Relaxed structures: SmSF

One point defect at a time was put into SmSF: F vacancy; S vacancy; Sm vacancy. The perfect cell has 24 atoms. Its lattice was held, and the atoms relaxed.

A neutral Sm vacancy in SmSF (P4/nmm), 24-atom cell, spin-polarized, relaxed in PBEsol (our DFT code):
{"group": "I4mm", "cell": {"a": 7.707, "c": 13.664}, "sites": [["F", "8d", 0, 0.2461, 0.4998], ["F", "8d", 0, 0.2712, 0.9929], ["S", "2a", 0, 0, 0.3208], ["S", "2a", 0, 0, 0.8182], ["S", "4b", 0, 0.5, 0.3146], ["S", "8c", 0.239, 0.239, 0.6852], ["Sm", "2a", 0, 0, 0.6124], ["Sm", "4b", 0, 0.5, 0.1113], ["Sm", "8c", 0.2475, 0.2475, 0.893]]}

A neutral Sm vacancy in SmSF (P4/nmm), 24-atom cell, spin-polarized, relaxed in r2SCAN (VASP):
{"group": "I4mm", "cell": {"a": 7.821, "c": 13.724}, "sites": [["F", "8d", 0, 0.2437, 0.4995], ["F", "8d", 0, 0.2731, 0.992], ["S", "2a", 0, 0, 0.3241], ["S", "2a", 0, 0, 0.8237], ["S", "4b", 0, 0.5, 0.3155], ["S", "8c", 0.2426, 0.2426, 0.683], ["Sm", "2a", 0, 0, 0.6178], ["Sm", "4b", 0, 0.5, 0.1106], ["Sm", "8c", 0.2466, 0.2466, 0.8928]]}
